Li4Cr5Sn3O16 (Cm)

The starting structure is Materials Project mp-770671.

VASP relaxed the atoms and the lattice in PBE+U, with PBE PAW potentials (Li_sv, O, Cr_pv, Sn_d), a 520 eV cutoff, Gaussian smearing of 0.05 eV, U = 3.7 eV on Cr d and 4×4×3 k-points along the computed cell's own vectors. r2SCAN was run once at that geometry, with no U, from the same starting spins. Its potential for Cr has the 3p shell in the core. The spins are collinear and spin–orbit coupling is left out, so no moment has an orbital part. An atom's moment is the part within a sphere round it, so the atoms' moments needn't add up to the cell's. In a test, such moments on V to Ni lay typically 0.2 to 0.4 μB from measured ordered moments. In a test, a search of spin orders like the one below ended with antiparallel spins for three in four known antiferromagnets, and with parallel ones for seven in eight ferromagnets.

Computing times, on virtual CPUs of a shared Intel Xeon server
Method | k-points | Work | Runs | Total CPU time
PBE+U (VASP) | 4×4×3 | 1 cell of 28 atoms, relaxed | 6 | 4.9 h
r2SCAN (VASP) | 4×4×3 | 1 cell of 28 atoms, fixed geometry | 1 | 1.7 h
A total includes any relaxation, mostly from another method's geometry, and further runs for band edges, spin states, other properties or references, whose cells and meshes can differ.

The PBE+U formation energy is against the pure elements, each relaxed by the same method but with no U on Cr. It includes the fitted corrections of Wang et al. (2021) that the Materials Project uses: −0.687 eV for each O and −1.999 eV for each Cr. In a test on known compounds, such values lay typically 0.05 eV per atom from measured enthalpies, and over 0.18 in one case of ten. It doesn't show whether the crystal is stable against other compounds.

The crystal is monoclinic (Cm). Its 28-atom cell in extended XYZ format, in Å:
28
Lattice="5.2657 -3.0455 0.0069 5.2657 3.0455 0.0069 -0.0515 0 9.6285" pbc="T T T"
Li 7.072 0 1.07
Li 10.335 0 0.099
Li 10.447 0 4.816
Li 3.497 0 5.796
O 6.064 1.532 3.878
O 5.443 0 6.278
O 7.036 0 8.694
O 10.453 0 6.587
O 10.472 0 1.856
O 6.064 -1.532 3.878
O 7.793 1.328 6.315
O 7.793 -1.328 6.315
O 1.676 0 8.745
O 8.767 0 3.772
O 2.802 1.362 1.518
O 2.802 -1.362 1.518
O 3.543 0 3.834
O 4.346 1.557 8.682
O 5.033 0 1.616
O 4.346 -1.557 8.682
Cr 7.011 0 4.934
Cr 8.708 0 7.557
Cr 3.567 0 0.181
Cr 4.363 1.5 2.787
Cr 4.363 -1.5 2.787
Sn 6.124 1.506 7.592
Sn 6.124 -1.506 7.592
Sn 1.778 0 2.755

Spin moments in μB, in the same order of atoms:
PBE+U: 0.00 0.00 0.00 0.00 −0.05 −0.03 −0.01 −0.02 −0.03 −0.05 −0.05 −0.05 −0.01 −0.24 −0.06 −0.06 −0.02 −0.02 −0.12 −0.02 2.98 2.96 2.98 2.75 2.75 0.02 0.02 0.04
r2SCAN: 0.00 0.00 0.00 0.00 −0.02 −0.02 0.00 0.00 0.00 −0.02 −0.03 −0.03 0.00 −0.19 −0.03 −0.03 0.00 −0.01 −0.08 −0.01 2.89 2.89 2.92 2.66 2.66 0.03 0.03 0.04

Net spin moment of the 28-atom cell: PBE+U gives 14.00 μB, r2SCAN gives 14.00 μB
Formation energy: PBE+U gives −2.232 eV/atom
Volume: PBE+U gives 11.03 Å³ per atom

In PBE+U the state given has parallel spins, and a gap at the computed k-points. Its spins started with sizes of 4 μB on Cr. The crystal was first relaxed from a start with parallel spins, and two other patterns of signs were then tried at that geometry. The first state is the one given. The nearest other had antiparallel spins that don't cancel, with a net moment of 2.00 μB for this cell, and lay 29 meV per atom of Cr above it. An order that wasn't tried may lie lower. The relaxation kept the symmetry of the atoms and their starting spins. Any distortions of under 0.02 Å were then averaged out.